Relaxed structures: HfPtTe4

In HfPtTe4, every Te atom was replaced by S or Se. Each began in the structure of HfPtTe4, and the atoms and the lattice relaxed within its symmetry.

HfPtTe4 (P2/m), unstable to distortion according to a learned potential, relaxed in PBE+D3(BJ) (GPAW):
{"group": "P2/m", "cell": {"a": 6.046, "b": 3.988, "c": 6.672, "beta": 91.04}, "sites": [["Hf", "1a", 0, 0, 0], ["Pt", "1f", 0, 0.5, 0.5], ["Te", "2m", 0.2553, 0, 0.647], ["Te", "2n", 0.291, 0.5, 0.17]]}
